Relaxed structures: ScZrBi

In ScZrBi, every Sc atom was replaced by Li or La. Each began in the structure of ScZrBi, and the atoms and the lattice relaxed within its symmetry.

ScZrBi (P4/nmm), relaxed in rVV10 (Quantum ESPRESSO):
{"group": "P4/nmm", "origin": 2, "cell": {"a": 4.347, "c": 7.935}, "sites": [["Bi", "2c", 0.25, 0.25, 0.2911], ["Sc", "2c", 0.25, 0.25, 0.6729], ["Zr", "2a", 0.25, 0.75, 0]]}

ScZrBi (P4/nmm), relaxed in N12 (VASP):
{"group": "P4/nmm", "origin": 2, "cell": {"a": 4.222, "c": 7.969}, "sites": [["Bi", "2c", 0.25, 0.25, 0.2811], ["Sc", "2c", 0.25, 0.25, 0.655], ["Zr", "2a", 0.25, 0.75, 0]]}

ScZrBi (P4/nmm), relaxed in HSEsol (our DFT code):
{"group": "P4/nmm", "origin": 2, "cell": {"a": 4.241, "c": 7.867}, "sites": [["Bi", "2c", 0.25, 0.25, 0.2829], ["Sc", "2c", 0.25, 0.25, 0.6605], ["Zr", "2a", 0.25, 0.75, 0]]}

ScZrBi (P4/nmm), relaxed in vdW-DF2 (SIESTA):
{"group": "P4/nmm", "origin": 2, "cell": {"a": 4.471, "c": 8.03}, "sites": [["Bi", "2c", 0.25, 0.25, 0.2991], ["Sc", "2c", 0.25, 0.25, 0.6882], ["Zr", "2a", 0.25, 0.75, 0]]}

LiZrBi (P4/nmm), relaxed in N12 (VASP):
{"group": "P4/nmm", "origin": 2, "cell": {"a": 4.299, "c": 7.576}, "sites": [["Bi", "2c", 0.25, 0.25, 0.288], ["Li", "2c", 0.25, 0.25, 0.6742], ["Zr", "2a", 0.25, 0.75, 0]]}

LiZrBi (P4/nmm), relaxed in r2SCAN (our DFT code):
{"group": "P4/nmm", "origin": 2, "cell": {"a": 4.453, "c": 7.552}, "sites": [["Bi", "2c", 0.25, 0.25, 0.2726], ["Li", "2c", 0.25, 0.25, 0.668], ["Zr", "2a", 0.25, 0.75, 0]]}

LiZrBi (P4/nmm), relaxed in HSEsol (our DFT code):
{"group": "P4/nmm", "origin": 2, "cell": {"a": 4.397, "c": 7.455}, "sites": [["Bi", "2c", 0.25, 0.25, 0.273], ["Li", "2c", 0.25, 0.25, 0.668], ["Zr", "2a", 0.25, 0.75, 0]]}

LiZrBi (P4/nmm), relaxed in HSE06 (our DFT code):
{"group": "P4/nmm", "origin": 2, "cell": {"a": 4.451, "c": 7.489}, "sites": [["Bi", "2c", 0.25, 0.25, 0.2719], ["Li", "2c", 0.25, 0.25, 0.6701], ["Zr", "2a", 0.25, 0.75, 0]]}

LaZrBi (P4/nmm), relaxed in rVV10 (Quantum ESPRESSO):
{"group": "P4/nmm", "origin": 2, "cell": {"a": 4.528, "c": 8.777}, "sites": [["Bi", "2c", 0.25, 0.25, 0.2513], ["La", "2c", 0.25, 0.25, 0.6494], ["Zr", "2a", 0.25, 0.75, 0]]}

LaZrBi (P4/nmm), relaxed in N12 (VASP):
{"group": "P4/nmm", "origin": 2, "cell": {"a": 4.461, "c": 8.656}, "sites": [["Bi", "2c", 0.25, 0.25, 0.247], ["La", "2c", 0.25, 0.25, 0.6477], ["Zr", "2a", 0.25, 0.75, 0]]}

LaZrBi (P4/nmm), relaxed in HSEsol (our DFT code):
{"group": "P4/nmm", "origin": 2, "cell": {"a": 4.449, "c": 8.619}, "sites": [["Bi", "2c", 0.25, 0.25, 0.2491], ["La", "2c", 0.25, 0.25, 0.6495], ["Zr", "2a", 0.25, 0.75, 0]]}

LaZrBi (P4/nmm), relaxed in HSE06 (our DFT code):
{"group": "P4/nmm", "origin": 2, "cell": {"a": 4.492, "c": 8.688}, "sites": [["Bi", "2c", 0.25, 0.25, 0.2494], ["La", "2c", 0.25, 0.25, 0.6507], ["Zr", "2a", 0.25, 0.75, 0]]}

LaZrBi (P4/nmm), relaxed in vdW-DF2 (SIESTA):
{"group": "P4/nmm", "origin": 2, "cell": {"a": 4.626, "c": 8.966}, "sites": [["Bi", "2c", 0.25, 0.25, 0.2529], ["La", "2c", 0.25, 0.25, 0.652], ["Zr", "2a", 0.25, 0.75, 0]]}

LiZrBi (P4/nmm), held on the lattice of ScZrBi, relaxed in PBEsol (our DFT code):
{"group": "P4/nmm", "origin": 2, "cell": {"a": 4.225, "c": 7.935}, "sites": [["Bi", "2c", 0.25, 0.25, 0.2801], ["Li", "2c", 0.25, 0.25, 0.668], ["Zr", "2a", 0.25, 0.75, 0]]}

LiZrBi (P4/nmm), held on the lattice of ScZrBi, relaxed in N12 (VASP):
{"group": "P4/nmm", "origin": 2, "cell": {"a": 4.222, "c": 7.97}, "sites": [["Bi", "2c", 0.25, 0.25, 0.2844], ["Li", "2c", 0.25, 0.25, 0.6771], ["Zr", "2a", 0.25, 0.75, 0]]}

LiZrBi (P4/nmm), held on the lattice of ScZrBi, relaxed in r2SCAN (our DFT code):
{"group": "P4/nmm", "origin": 2, "cell": {"a": 4.291, "c": 7.966}, "sites": [["Bi", "2c", 0.25, 0.25, 0.2734], ["Li", "2c", 0.25, 0.25, 0.6678], ["Zr", "2a", 0.25, 0.75, 0]]}

LiZrBi (P4/nmm), held on the lattice of ScZrBi, relaxed in HSEsol (our DFT code):
{"group": "P4/nmm", "origin": 2, "cell": {"a": 4.24, "c": 7.869}, "sites": [["Bi", "2c", 0.25, 0.25, 0.2723], ["Li", "2c", 0.25, 0.25, 0.6674], ["Zr", "2a", 0.25, 0.75, 0]]}

LiZrBi (P4/nmm), held on the lattice of ScZrBi, relaxed in HSE06 (our DFT code):
{"group": "P4/nmm", "origin": 2, "cell": {"a": 4.284, "c": 7.918}, "sites": [["Bi", "2c", 0.25, 0.25, 0.2716], ["Li", "2c", 0.25, 0.25, 0.6704], ["Zr", "2a", 0.25, 0.75, 0]]}
